Relaxed structures: Cd2Sn2AsSb3

One point defect at a time was put into Cd2Sn2AsSb3: Cd-on-As antisite; As-on-Sn antisite; He interstitial. The perfect cell has 32 atoms. Its lattice was held, and the atoms relaxed.

A neutral Cd-on-As antisite in Cd2Sn2AsSb3 (C2), 32-atom cell, relaxed in r2SCAN:
32
Lattice="-2.8788 6.485 5.774 -2.8788 -6.485 5.774 14.2022 0 0.0091" pbc="T T T"
Cd 12.299 -0.041 0.831
Sb 2.806 -1.571 1.556
Sn 7.799 0.238 2.173
As -1.439 -1.645 2.887
Cd 5.662 1.937 2.892
Sn 10.709 -3.18 3.532
Sn 10.716 3.309 3.522
Sn 3.525 0.238 3.61
Sb 8.518 -1.571 4.227
Sb 1.22 1.624 4.439
Sb 1.376 -4.814 4.461
Cd 6.4 -3.268 4.947
Cd -0.976 -0.041 4.952
Cd 6.448 3.567 5.107
Sb -2.734 -4.791 5.744
Sb 4.271 -1.529 5.726
Sb 11.179 1.694 5.813
Sb 4.174 4.956 5.831
Cd 1.996 -2.918 6.45
Cd 9.154 -0.161 6.566
Cd 2.045 3.217 6.61
Sb 7.225 -4.861 7.118
Sb 7.069 1.671 7.096
Sb -0.175 -1.447 7.281
Sn 4.828 0.166 7.92
Sn -2.272 -3.176 8.035
Sn -2.264 3.305 8.025
As -4.318 -1.619 8.661
As 2.783 1.671 8.666
Sn 0.738 0.166 9.411
Sb 5.741 -1.447 10.051
Cd -3.589 -0.161 10.765

A neutral Cd-on-As antisite in Cd2Sn2AsSb3 (C2), 32-atom cell, relaxed in PBEsol:
32
Lattice="-2.8535 6.4353 5.7294 -2.8535 -6.4353 5.7294 14.1209 0 0.0307" pbc="T T T"
Cd 12.239 -0.043 0.843
Sb 2.809 -1.559 1.541
Sn 7.721 0.254 2.185
As -1.427 -1.615 2.865
Cd 5.634 2.001 2.88
Sn 10.648 -3.158 3.518
Sn 10.652 3.27 3.508
Sn 3.547 0.254 3.575
Sb 8.458 -1.559 4.219
Sb 1.223 1.59 4.426
Sb 1.354 -4.781 4.457
Cd 6.373 -3.254 4.929
Cd -0.972 -0.043 4.918
Cd 6.429 3.555 5.097
Sb -2.7 -4.771 5.694
Sb 4.262 -1.533 5.676
Sb 11.114 1.665 5.796
Sb 4.152 4.902 5.813
Cd 1.985 -2.881 6.392
Cd 9.116 -0.179 6.537
Cd 2.041 3.182 6.56
Sb 7.06 1.654 7.033
Sb 7.191 -4.846 7.064
Sb -0.165 -1.423 7.227
Sn 4.814 0.169 7.857
Sn -2.238 -3.166 7.982
Sn -2.233 3.277 7.972
As -4.28 -1.604 8.594
As 2.78 1.678 8.61
Sn 0.746 0.169 9.362
Sb 5.726 -1.423 9.992
Cd -3.556 -0.179 10.682

A neutral As-on-Sn antisite in Cd2Sn2AsSb3 (C2), 32-atom cell, relaxed in r2SCAN:
32
Lattice="-2.8788 6.485 5.774 -2.8788 -6.485 5.774 14.2022 0 0.0091" pbc="T T T"
Cd 12.078 -0.039 0.859
Sb 2.837 -1.507 1.415
As 7.709 0.16 2.2
As -1.42 -1.572 2.913
As 5.72 1.65 2.89
Sn 10.685 -3.07 3.566
Sn 3.61 0.166 3.566
Sn 10.682 3.358 3.556
Sb 8.444 -1.483 4.272
Sb 1.355 -4.795 4.36
Sb 1.404 1.742 4.37
Cd 6.318 -3.239 4.946
Cd 6.354 3.221 4.947
Cd -0.73 0 4.972
Sb 11.273 -4.747 5.791
Sb 4.216 -1.514 5.776
Sb -2.862 1.714 5.771
Sb 4.29 4.987 5.838
Cd 2.129 -3.27 6.609
Cd 9.216 -0.003 6.568
Cd 2.14 3.285 6.63
Sb 7.001 -4.836 7.199
Sb -0.012 -1.54 7.23
Sb 7.072 1.707 7.211
Sn -2.25 -3.087 7.987
Sn 4.847 0.154 7.988
Sn -2.238 3.387 7.985
As 9.857 -1.584 8.633
As 2.777 1.672 8.668
Sn 0.723 0.146 9.384
Sb 5.611 -1.538 10.122
Cd -3.719 -0.006 10.693

A neutral As-on-Sn antisite in Cd2Sn2AsSb3 (C2), 32-atom cell, relaxed in PBEsol:
32
Lattice="-2.8535 6.4353 5.7294 -2.8535 -6.4353 5.7294 14.1209 0 0.0307" pbc="T T T"
Cd 12.011 -0.049 0.882
Sb 2.828 -1.489 1.383
As 7.673 0.155 2.195
As -1.401 -1.543 2.899
As 5.705 1.648 2.873
Sn 3.596 0.162 3.542
Sn 10.62 3.328 3.549
Sn 10.623 -3.042 3.556
Sb 8.387 -1.462 4.271
Sb 1.332 -4.763 4.351
Sb 1.404 1.737 4.358
Cd 6.286 -3.215 4.924
Cd -0.705 0.002 4.939
Cd 6.328 3.193 4.92
Sb 4.199 -1.519 5.743
Sb -2.828 1.682 5.727
Sb 11.201 -4.721 5.771
Sb 4.277 4.933 5.807
Cd 9.179 0.002 6.535
Cd 2.135 -3.255 6.563
Cd 2.14 3.264 6.592
Sb 6.978 -4.806 7.144
Sb 0.018 -1.532 7.164
Sb 7.051 1.694 7.155
Sn -2.22 -3.06 7.926
Sn 4.83 0.155 7.94
Sn -2.206 3.36 7.927
As 9.809 -1.557 8.58
As 2.77 1.681 8.614
Sn 0.727 0.146 9.323
Sb 5.584 -1.522 10.077
Cd -3.705 -0.005 10.605

A neutral He interstitial in Cd2Sn2AsSb3 (C2), 32-atom cell, relaxed in r2SCAN:
33
Lattice="-2.8788 6.485 5.774 -2.8788 -6.485 5.774 14.2022 0 0.0091" pbc="T T T"
Cd 12.1 -0.005 0.828
Sb 2.849 -1.53 1.432
Sn 7.727 0.125 2.174
As 12.753 -1.573 2.89
As 5.68 1.668 2.905
Sn 10.692 -3.1 3.581
Sn 3.611 0.151 3.57
Sn 10.723 3.4 3.579
Sb 1.383 1.698 4.345
Sb 1.381 -4.762 4.354
Sb 8.485 -1.53 4.353
He 8.51 1.699 4.391
Cd -0.769 -0.017 4.934
Cd 6.338 -3.242 4.954
Cd 6.268 3.286 4.971
Sb -2.871 -4.766 5.779
Sb 4.227 -1.522 5.78
Sb -2.849 1.722 5.789
Sb 4.154 4.968 5.759
Cd 2.136 -3.26 6.623
Cd 9.238 -0.015 6.637
Cd 2.088 3.203 6.619
Sb 7.076 -4.774 7.202
Sb -0.02 -1.537 7.189
Sb 7.068 1.719 7.203
Sn -2.233 -3.095 7.981
Sn 4.863 0.148 7.986
Sn -2.25 3.405 7.99
As -4.294 -1.572 8.674
As 2.795 1.667 8.675
Sn 0.708 0.164 9.322
Sb 5.6 -1.532 10.129
Cd -3.639 0.001 10.729

A neutral He interstitial in Cd2Sn2AsSb3 (C2), 32-atom cell, relaxed in PBEsol:
33
Lattice="-2.8535 6.4353 5.7294 -2.8535 -6.4353 5.7294 14.1209 0 0.0307" pbc="T T T"
Cd 12.033 -0.007 0.842
Sb 2.846 -1.515 1.409
Sn 7.689 0.122 2.168
As 12.682 -1.544 2.889
As 5.654 1.674 2.898
Sn 10.632 -3.079 3.572
Sn 3.593 0.149 3.554
Sn 10.665 3.374 3.57
Sb 1.37 -4.72 4.342
Sb 1.371 1.685 4.333
Sb 8.434 -1.515 4.353
He 8.484 1.684 4.356
Cd 6.308 -3.216 4.929
Cd -0.761 -0.019 4.895
Cd 6.234 3.265 4.947
Sb -2.846 -4.747 5.735
Sb 4.209 -1.53 5.748
Sb -2.826 1.69 5.743
Sb 4.128 4.911 5.727
Cd 2.135 -3.24 6.586
Cd 9.198 -0.017 6.608
Cd 2.083 3.17 6.582
Sb 7.057 -4.736 7.145
Sb 0.003 -1.523 7.12
Sb 7.05 1.707 7.143
Sn -2.204 -3.071 7.922
Sn 4.853 0.146 7.937
Sn -2.222 3.38 7.927
As -4.255 -1.541 8.61
As 2.795 1.671 8.623
Sn 0.714 0.163 9.259
Sb 5.572 -1.52 10.084
Cd -3.602 0.003 10.647
